Relaxed structures: CuGaTi2O6

A uniaxial stress strained CuGaTi2O6 along [1-100]. Positive strain is tensile. The atoms and the rest of the lattice relaxed, so that the only stress is the imposed one.

CuGaTi2O6 (R3), -0.8% uniaxial strain along [1-100], relaxed in PBE (VASP):
10
Lattice="-1.4556 2.5709 -4.6379 2.9364 0.0052 -4.6429 -1.4557 -2.5607 -4.6322" pbc="T T T"
Ti 0.032 0.01 -11.873
Cu 0.006 0.001 -8.701
O -0.078 -1.946 -8.117
O 1.723 0.903 -8.12
O -1.609 1.067 -8.11
O 1.466 -0.901 -5.901
O -1.493 -0.814 -5.892
O 0.065 1.742 -5.891
Ga 0.013 0.012 -4.939
Ti 0.001 0.003 -2.021

CuGaTi2O6 (R3), +0.8% uniaxial strain along [1-100], relaxed in PBE (VASP):
10
Lattice="-1.4974 2.5405 -4.6228 2.9655 -0.0054 -4.6164 -1.4976 -2.5518 -4.629" pbc="T T T"
Ti -0.036 -0.011 -11.837
Cu -0.008 -0.002 -8.65
O -0.109 -1.941 -8.09
O 1.735 0.88 -8.085
O -1.668 1.037 -8.097
O 1.468 -0.912 -5.872
O -1.546 -0.824 -5.882
O 0.033 1.705 -5.883
Ga -0.015 -0.013 -4.93
Ti -0.002 -0.003 -2.013

CuGaTi2O6 (R3), +1.6% uniaxial strain along [1-100], relaxed in PBE (VASP):
10
Lattice="-1.5206 2.5241 -4.6169 2.9776 -0.0117 -4.6028 -1.521 -2.548 -4.63" pbc="T T T"
Ti -0.078 -0.023 -11.823
Cu -0.018 -0.003 -8.63
O -0.126 -1.939 -8.078
O 1.737 0.867 -8.068
O -1.7 1.021 -8.093
O 1.466 -0.919 -5.857
O -1.575 -0.831 -5.879
O 0.013 1.684 -5.88
Ga -0.034 -0.027 -4.928
Ti -0.005 -0.007 -2.011

CuGaTi2O6 (R3), +1.6% uniaxial strain along [1-100], other dimensions held, relaxed in PBE (VASP):
10
Lattice="-1.4995 2.5563 -4.6305 2.9989 0 -4.6305 -1.4995 -2.5563 -4.6305" pbc="T T T"
Ti -0.014 0.004 -11.863
Cu 0.011 0.012 -8.614
O -0.096 -1.944 -8.102
O 1.769 0.895 -8.108
O -1.671 1.049 -8.11
O 1.496 -0.901 -5.895
O -1.538 -0.823 -5.897
O 0.042 1.718 -5.904
Ga -0.002 -0.007 -4.948
Ti 0.003 -0.003 -2.017
